Relaxed structures: Pd3Au3Ag

One point defect at a time was put into Pd3Au3Ag: Ag-on-Pd antisite; Au-on-Pd antisite. The perfect cell has 28 atoms. Its lattice was held, and the atoms relaxed.

A neutral Ag-on-Pd antisite in Pd3Au3Ag (P63/m), 28-atom cell, relaxed in r2SCAN:
28
Lattice="7.502 0 0 -3.751 6.4969 0 0 0 9.4054" pbc="T T T"
Ag 3.237 0.635 1.176
Au 0.566 1.576 1.176
Pd 5.373 2.485 1.176
Pd 2.666 3.414 1.176
Ag 0.006 4.331 1.176
Au -2.675 5.2 1.176
Au 2.122 6.206 1.176
Au 1.64 0.283 3.536
Au 6.417 1.286 3.527
Ag 3.751 2.174 3.546
Pd 1.076 3.081 3.521
Pd -1.606 4.024 3.523
Au 3.173 4.92 3.53
Pd 0.536 5.873 3.532
Pd 3.213 0.615 5.878
Au 0.572 1.578 5.878
Pd 5.364 2.48 5.878
Pd 2.667 3.408 5.878
Ag 0.001 4.331 5.878
Au -2.676 5.203 5.878
Au 2.101 6.213 5.878
Au 1.64 0.283 8.221
Au 6.417 1.286 8.23
Ag 3.751 2.174 8.211
Pd 1.076 3.081 8.235
Pd -1.606 4.024 8.234
Au 3.173 4.92 8.226
Pd 0.536 5.873 8.225

A neutral Ag-on-Pd antisite in Pd3Au3Ag (P63/m), 28-atom cell, relaxed in PBEsol:
28
Lattice="7.4253 0 0 -3.7127 6.4305 0 0 0 9.3209" pbc="T T T"
Ag 3.204 0.627 1.165
Au 0.556 1.559 1.165
Pd 5.313 2.465 1.165
Pd 2.638 3.375 1.165
Ag 0.005 4.288 1.165
Au -2.647 5.156 1.165
Au 2.102 6.14 1.165
Au 1.62 0.285 3.504
Au 6.351 1.267 3.495
Ag 3.713 2.15 3.51
Pd 1.065 3.057 3.49
Pd -1.585 3.978 3.492
Au 3.147 4.871 3.498
Pd 0.526 5.811 3.503
Pd 3.187 0.612 5.826
Au 0.561 1.559 5.826
Pd 5.303 2.457 5.826
Pd 2.641 3.365 5.826
Ag 0.001 4.286 5.826
Au -2.647 5.157 5.826
Au 2.085 6.144 5.826
Au 1.62 0.285 8.147
Ag 3.713 2.15 8.141
Pd 0.526 5.811 8.148
Au 6.351 1.267 8.156
Pd 1.065 3.057 8.161
Pd -1.585 3.978 8.159
Au 3.147 4.871 8.153

A neutral Au-on-Pd antisite in Pd3Au3Ag (P63/m), 28-atom cell, relaxed in r2SCAN:
28
Lattice="7.502 0 0 -3.751 6.4969 0 0 0 9.4054" pbc="T T T"
Au 3.242 0.633 1.176
Au 0.566 1.577 1.176
Pd 5.378 2.472 1.176
Pd 2.674 3.406 1.176
Ag 0.005 4.323 1.176
Au -2.676 5.194 1.176
Au 2.134 6.192 1.176
Au 1.636 0.284 3.544
Au 6.422 1.287 3.532
Pd 1.072 3.09 3.526
Pd -1.609 4.02 3.527
Au 3.172 4.921 3.534
Pd 0.533 5.881 3.528
Ag 3.751 2.176 3.55
Pd 3.214 0.617 5.878
Au 0.574 1.581 5.878
Pd 5.362 2.481 5.878
Pd 2.669 3.409 5.878
Ag 0 4.336 5.878
Au -2.676 5.207 5.878
Au 2.095 6.212 5.878
Au 1.636 0.284 8.213
Au 6.422 1.287 8.224
Ag 3.751 2.176 8.206
Pd 1.072 3.09 8.23
Pd -1.609 4.02 8.23
Au 3.172 4.921 8.223
Pd 0.533 5.881 8.228

A neutral Au-on-Pd antisite in Pd3Au3Ag (P63/m), 28-atom cell, relaxed in PBEsol:
28
Lattice="7.4253 0 0 -3.7127 6.4305 0 0 0 9.3209" pbc="T T T"
Au 3.21 0.625 1.165
Au 0.556 1.56 1.165
Pd 5.318 2.455 1.165
Pd 2.645 3.369 1.165
Ag 0.005 4.28 1.165
Au -2.648 5.15 1.165
Au 2.113 6.129 1.165
Au 1.616 0.286 3.511
Au 6.355 1.267 3.499
Ag 3.712 2.152 3.515
Pd 1.062 3.064 3.494
Pd -1.588 3.975 3.496
Au 3.146 4.872 3.501
Pd 0.523 5.816 3.5
Pd 3.187 0.613 5.826
Au 0.562 1.561 5.826
Pd 5.302 2.458 5.826
Pd 2.641 3.366 5.826
Ag 0 4.29 5.826
Au -2.648 5.159 5.826
Au 2.08 6.144 5.826
Au 1.616 0.286 8.14
Ag 3.712 2.152 8.136
Au 3.146 4.872 8.15
Au 6.355 1.267 8.152
Pd 1.062 3.064 8.157
Pd -1.588 3.975 8.155
Pd 0.523 5.816 8.151
